Relaxed structures: W2MoS6

Sheets with different numbers of layers were taken from layered W2MoS6, stacked as in the bulk. Each sheet stands free in vacuum, and its atoms and in-plane lattice relaxed.

A sheet of W2MoS6 (Cm), 1 layer, relaxed in PBE+D3(BJ) (GPAW):
9
Lattice="8.3522 0 0 -0.5965 3.0997 0 0 0 16.1418" pbc="T T F"
S 3.584 0.69 6.495
S 0.596 1.722 6.499
S 5.966 2.755 6.498
W 1.791 0.345 8.071
Mo 7.155 1.377 8.071
W 4.184 2.412 8.071
S 3.584 0.69 9.647
S 0.596 1.722 9.644
S 5.966 2.755 9.645

A sheet of W2MoS6 (Cm), 2 layers, relaxed in PBE+D3(BJ) (GPAW):
18
Lattice="8.3501 0 0 -0.5963 3.0989 0 0 0 22.1629" pbc="T T F"
S 3.585 0.69 6.48
S 0.597 1.722 6.484
S 5.966 2.755 6.483
W 1.792 0.345 8.056
Mo 7.154 1.377 8.057
W 4.185 2.412 8.057
S 3.585 0.69 9.629
S 0.598 1.722 9.626
S 5.966 2.755 9.627
S -0.001 0 12.538
S 5.369 1.033 12.536
S 2.39 2.067 12.534
W 3.587 0.69 14.107
W 0.597 1.722 14.108
Mo 5.96 2.754 14.108
S 8.349 0 15.681
S 5.368 1.033 15.68
S 2.391 2.067 15.683
